Relaxed structures: Sn5Ge3Si2

In Sn5Ge3Si2, every Ge atom was replaced by C or Pb. Each began in the structure of Sn5Ge3Si2, and the atoms and the lattice relaxed within its symmetry.

Sn5Ge3Si2 (Cm), relaxed in r2SCAN (our DFT code):
{"group": "Cm", "cell": {"a": 14.231, "b": 4.301, "c": 10.519, "beta": 119.26}, "sites": [["Ge", "2a", 0.3088, 0.5, 0.9694], ["Ge", "2a", 0.3975, 0, 0.5918], ["Ge", "2a", 0.4933, 0.5, 0.0034], ["Si", "2a", 0.0999, 0.5, 0.3947], ["Si", "2a", 0.3017, 0.5, 0.194], ["Sn", "2a", 0.1024, 0.5, 0.1482], ["Sn", "2a", 0.197, 0, 0.5406], ["Sn", "2a", 0.2083, 0, 0.8167], ["Sn", "2a", 0.4004, 0, 0.3414], ["Sn", "2a", 0.4907, 0.5, 0.7498]]}

Sn5Ge3Si2 (Cm), relaxed in PBEsol (our DFT code):
{"group": "Cm", "cell": {"a": 14.192, "b": 4.291, "c": 10.488, "beta": 119.27}, "sites": [["Ge", "2a", 0.0065, 0, 0.9963], ["Ge", "2a", 0.1025, 0.5, 0.4084], ["Ge", "2a", 0.1913, 0, 0.0306], ["Si", "2a", 0.1984, 0, 0.8057], ["Si", "2a", 0.4001, 0, 0.6054], ["Sn", "2a", 0.0093, 0, 0.2501], ["Sn", "2a", 0.0996, 0.5, 0.6589], ["Sn", "2a", 0.2918, 0.5, 0.1834], ["Sn", "2a", 0.3032, 0.5, 0.4595], ["Sn", "2a", 0.3973, 0, 0.8516]]}

Sn5Ge3Si2 (Cm), relaxed in LDA (CP2K):
{"group": "Cm", "cell": {"a": 13.978, "b": 4.226, "c": 10.33, "beta": 119.29}, "sites": [["Ge", "2a", 0.3082, 0.5, 0.9681], ["Ge", "2a", 0.3978, 0, 0.5924], ["Ge", "2a", 0.4936, 0.5, 0.0032], ["Si", "2a", 0.1, 0.5, 0.395], ["Si", "2a", 0.3015, 0.5, 0.1943], ["Sn", "2a", 0.1021, 0.5, 0.1481], ["Sn", "2a", 0.1972, 0, 0.5414], ["Sn", "2a", 0.2077, 0, 0.8156], ["Sn", "2a", 0.4004, 0, 0.3418], ["Sn", "2a", 0.4915, 0.5, 0.75]]}

Sn5C3Si2 (Cm), relaxed in r2SCAN (our DFT code):
{"group": "Cm", "cell": {"a": 12.606, "b": 3.833, "c": 9.387, "beta": 116.97}, "sites": [["C", "2a", 0.0437, 0, 0.0198], ["C", "2a", 0.0924, 0.5, 0.3924], ["C", "2a", 0.1633, 0, 0.0165], ["Si", "2a", 0.1995, 0, 0.838], ["Si", "2a", 0.3947, 0, 0.6139], ["Sn", "2a", 0.0238, 0, 0.2506], ["Sn", "2a", 0.1021, 0.5, 0.6331], ["Sn", "2a", 0.2713, 0.5, 0.1395], ["Sn", "2a", 0.2791, 0.5, 0.4408], ["Sn", "2a", 0.4299, 0, 0.9053]]}

Sn5C3Si2 (Cm), relaxed in PBEsol (our DFT code):
{"group": "Cm", "cell": {"a": 12.541, "b": 3.788, "c": 9.364, "beta": 116.46}, "sites": [["C", "2a", 0.3385, 0.5, 0.9846], ["C", "2a", 0.4073, 0, 0.6079], ["C", "2a", 0.4562, 0.5, 0.9791], ["Si", "2a", 0.1054, 0.5, 0.3831], ["Si", "2a", 0.3002, 0.5, 0.161], ["Sn", "2a", 0.0699, 0.5, 0.0912], ["Sn", "2a", 0.2204, 0, 0.5614], ["Sn", "2a", 0.2281, 0, 0.8642], ["Sn", "2a", 0.3987, 0, 0.369], ["Sn", "2a", 0.4753, 0.5, 0.7485]]}

Sn5C3Si2 (Cm), relaxed in LDA (CP2K):
{"group": "Cm", "cell": {"a": 12.4, "b": 3.744, "c": 9.212, "beta": 116.79}, "sites": [["C", "2a", 0.3366, 0.5, 0.9827], ["C", "2a", 0.4069, 0, 0.6083], ["C", "2a", 0.4569, 0.5, 0.9794], ["Si", "2a", 0.1051, 0.5, 0.3853], ["Si", "2a", 0.3001, 0.5, 0.163], ["Sn", "2a", 0.0702, 0.5, 0.0939], ["Sn", "2a", 0.2208, 0, 0.5601], ["Sn", "2a", 0.227, 0, 0.8589], ["Sn", "2a", 0.3992, 0, 0.3688], ["Sn", "2a", 0.4773, 0.5, 0.7497]]}

Sn5Pb3Si2 (Cm), relaxed in PBEsol (our DFT code):
{"group": "Cm", "cell": {"a": 15.034, "b": 4.504, "c": 11.183, "beta": 118.9}, "sites": [["Pb", "2a", 0.1097, 0.5, 0.4183], ["Pb", "2a", 0.2029, 0, 0.0365], ["Pb", "2a", 0.4901, 0.5, 0.9828], ["Si", "2a", 0.193, 0, 0.7902], ["Si", "2a", 0.4028, 0, 0.6045], ["Sn", "2a", 0.0045, 0, 0.2495], ["Sn", "2a", 0.0961, 0.5, 0.6695], ["Sn", "2a", 0.3057, 0.5, 0.2087], ["Sn", "2a", 0.3183, 0.5, 0.4702], ["Sn", "2a", 0.3769, 0, 0.8198]]}

Sn5Pb3Si2 (Cm), relaxed in LDA (CP2K):
{"group": "Cm", "cell": {"a": 14.702, "b": 4.431, "c": 10.907, "beta": 119.2}, "sites": [["Pb", "2a", 0.0084, 0, 0.0148], ["Pb", "2a", 0.2982, 0.5, 0.9619], ["Pb", "2a", 0.392, 0, 0.5851], ["Si", "2a", 0.0974, 0.5, 0.3961], ["Si", "2a", 0.3058, 0.5, 0.2076], ["Sn", "2a", 0.1192, 0.5, 0.175], ["Sn", "2a", 0.1843, 0, 0.5324], ["Sn", "2a", 0.1962, 0, 0.7946], ["Sn", "2a", 0.4029, 0, 0.3328], ["Sn", "2a", 0.4957, 0.5, 0.7496]]}

Sn5Pb3Si2 (Cm), held on the lattice of Sn5Ge3Si2, relaxed in r2SCAN (our DFT code):
{"group": "Cm", "cell": {"a": 14.23, "b": 4.306, "c": 10.515, "beta": 119.33}, "sites": [["Pb", "2a", 0.0087, 0, 0.0202], ["Pb", "2a", 0.2946, 0.5, 0.9616], ["Pb", "2a", 0.3906, 0, 0.5788], ["Si", "2a", 0.0997, 0.5, 0.3988], ["Si", "2a", 0.309, 0.5, 0.2116], ["Sn", "2a", 0.1245, 0.5, 0.1803], ["Sn", "2a", 0.1826, 0, 0.53], ["Sn", "2a", 0.1933, 0, 0.7912], ["Sn", "2a", 0.4051, 0, 0.3269], ["Sn", "2a", 0.4921, 0.5, 0.7506]]}

Sn5Pb3Si2 (Cm), held on the lattice of Sn5Ge3Si2, relaxed in PBEsol (our DFT code):
{"group": "Cm", "cell": {"a": 14.191, "b": 4.298, "c": 10.484, "beta": 119.36}, "sites": [["Pb", "2a", 0.0072, 0, 0.0225], ["Pb", "2a", 0.2919, 0.5, 0.9607], ["Pb", "2a", 0.3918, 0, 0.5767], ["Si", "2a", 0.1015, 0.5, 0.4], ["Si", "2a", 0.3099, 0.5, 0.2129], ["Sn", "2a", 0.1254, 0.5, 0.1809], ["Sn", "2a", 0.1841, 0, 0.5302], ["Sn", "2a", 0.1911, 0, 0.7893], ["Sn", "2a", 0.4066, 0, 0.3246], ["Sn", "2a", 0.4905, 0.5, 0.7521]]}

Sn5Pb3Si2 (Cm), held on the lattice of Sn5Ge3Si2, relaxed in LDA (CP2K):
{"group": "Cm", "cell": {"a": 13.975, "b": 4.232, "c": 10.325, "beta": 119.36}, "sites": [["Pb", "2a", 0.0082, 0, 0.0164], ["Pb", "2a", 0.2973, 0.5, 0.9612], ["Pb", "2a", 0.3914, 0, 0.5826], ["Si", "2a", 0.0986, 0.5, 0.3985], ["Si", "2a", 0.3068, 0.5, 0.2089], ["Sn", "2a", 0.1202, 0.5, 0.1759], ["Sn", "2a", 0.1842, 0, 0.5323], ["Sn", "2a", 0.196, 0, 0.7945], ["Sn", "2a", 0.4033, 0, 0.3303], ["Sn", "2a", 0.4938, 0.5, 0.7493]]}
